Relaxed structures: Sn3Ge3Si4

The amount of Ga in Sn3Ge3Si4 was varied, by putting it in place of one Si atom (site 1 of 4) in cells of 20 and 10 atoms. In each cell the atoms and the lattice relaxed.

Ga substituting for Si (site 1 of 4) in Sn3Ge3Si4 (Imm2), 12.5% Ga, relaxed in PBE (VASP):
20
Lattice="0 -4.1426 -4.1695 0 -4.1393 4.1663 -15.0396 2.0697 -2.0832" pbc="T T T"
Si -14.974 -4.139 -4.153
Ge -13.63 -2.072 -4.169
Si -7.625 -2.072 -4.169
Sn -6.063 -6.188 -2.083
Ga -10.312 -4.142 -2.086
Si -4.462 -4.142 -2.086
Sn -11.969 -2.069 -2.083
Sn -6.063 -2.095 -2.088
Si -10.342 -0.001 -2.084
Sn -1.52 -6.211 -0.002
Si -14.974 -4.144 -0.018
Ge -8.984 -4.139 0.027
Ge -3.156 -4.133 0.008
Ge -13.636 -2.07 -0.001
Si -7.62 -2.07 -0.001
Sn -1.49 -2.07 -0.001
Ge -8.984 -0.002 -0.029
Ge -3.156 -0.008 -0.01
Si -4.505 -4.14 2.082
Sn -11.969 -2.072 2.082

Ga substituting for Si (site 1 of 4) in Sn3Ge3Si4 (Imm2), 25% Ga, relaxed in PBE (VASP):
10
Lattice="0 0 4.19 0 -4.0981 0 15.2494 2.049 2.095" pbc="T T T"
Si 0.033 -2.049 2.095
Ge 6.189 -2.049 2.095
Ge 12.035 -2.049 2.095
Ge 1.393 0 2.095
Si 7.547 0 2.095
Sn 13.73 0 2.095
Ga 4.803 -2.049 4.19
Si 10.73 -2.049 4.19
Sn 3.049 0 4.19
Sn 9.114 0 4.19
